Trigonal PtIrNi2Si2 from first principles

This crystal was modelled from PtPdNi2Si2 (P3m1; itself made from Ni2Si by substitution) by replacing Pd by Ir.

VASP relaxed the cell in LDA, with PBE PAW potentials (Si, Ni, Ir, Pt), a 450 eV cutoff, Gaussian smearing of 0.1 eV. A copy was also relaxed with the machine-learned potential PET-OMat-S.

Computing times, on virtual CPUs of a shared server
Method | k-points | One run
LDA (VASP) | 12×12×7 | 88 s on 1 CPU
PET-OMat-S | n/a | under 1 s on 1 CPU
One run is the wall time to compute the 6-atom cell from scratch, at fixed geometry with those k-points, plus any analysis of its bands, orbitals and charges, which differs between methods.

The density of states is a broadened average over interpolated bands, and can be 20% or more from the value at the Fermi level itself. The properties listed below are for a state with no moment on Ni.

Property | LDA | PET-OMat-S
Formation energy (eV/atom) | −0.531 | −0.478
Volume per atom (Å³) | 12.73 | 13.42
Bulk modulus (GPa) | n/a | 167
Density of states at E_F (states/eV per atom) | 0.37 | n/a

It has no band gap in LDA.

At 0 K, PET-OMat-S finds no imaginary vibration in a supercell of 48 atoms.

The crystal is trigonal (P3m1). Its primitive cell in JSON:
{"lattice_angstrom": [[3.8822, 0.0, 0.0], [-1.9411, 3.3621, 0.0], [0.0, 0.0, 5.8523]], "species": ["Si", "Si", "Ni", "Ni", "Ir", "Pt"], "fractional": [[0.6667, 0.3333, 0.1713], [0.3333, 0.6667, 0.7065], [0.6667, 0.3333, 0.7899], [0.0, 0.0, 0.0075], [0.3333, 0.6667, 0.2715], [0.0, 0.0, 0.5533]]}